Monoclinic Ta2GaCl6 from first principles

This crystal was derived from V2GaCl6 (C2/m) by replacing V by Ta.

VASP relaxed the cell in r2SCAN+rVV10, with PBE PAW potentials (Cl, Ga_d, Ta_pv), a 500 eV cutoff, Gaussian smearing of 0.1 eV. That geometry also served for N12 (VASP). A copy was also relaxed with rev-vdW-DF2 (VASP).

Computing times, on virtual CPUs of a shared Intel Xeon server
Method | k-points | One run
r2SCAN+rVV10 (VASP) | 9×9×9 | 3.3 min on 16 CPUs
rev-vdW-DF2 (VASP) | 9×9×9 | 2.8 min on 8 CPUs
N12 (VASP) | 9×9×9 | 3.2 min on 6 CPUs
One run is the wall time to compute the 9-atom cell from scratch, at fixed geometry with those k-points, plus any analysis of its bands, orbitals and charges, which differs between methods.

A machine-learned potential finds that this structure, once disturbed, distorts and gains at least 15 meV per atom. N12 is a nonseparable gradient functional of the Minnesota family, fitted to molecules and solids. The density of states is a broadened average over interpolated bands, and can be 20% or more from the value at the Fermi level itself. A review of the runs doubts the band gap from r2SCAN+rVV10 (VASP), rev-vdW-DF2 (VASP) and N12 (VASP), as a missing or small moment may come from starting with too little spin, or none.

Formation energy (eV/atom): r2SCAN+rVV10 gives −1.250, rev-vdW-DF2 gives −1.187
Volume per atom (Å³): r2SCAN+rVV10 gives 23.12, rev-vdW-DF2 gives 23.07
Density of states at E_F (states/eV per atom): r2SCAN+rVV10 gives 0.08, rev-vdW-DF2 gives 0.16, N12 gives 0.14

It has no band gap in r2SCAN+rVV10, and the states at the Fermi level are mainly Ta d.

The crystal is monoclinic (C2/m). Its primitive cell in JSON:
{"lattice_angstrom": [[0.0, -3.3172, 0.0], [-6.3939, 1.6586, -0.0988], [-2.3242, 1.6586, -9.8481]], "species": ["Cl", "Cl", "Cl", "Cl", "Cl", "Cl", "Ta", "Ta", "Ga"], "fractional": [[0.9597, 0.2155, 0.7039], [0.0403, 0.7845, 0.2961], [0.6436, 0.7025, 0.5847], [0.3564, 0.2975, 0.4153], [0.6986, 0.2495, 0.1477], [0.3014, 0.7505, 0.8523], [0.7027, 0.0199, 0.3856], [0.2973, 0.9801, 0.6145], [0.0, 0.0, 0.0]]}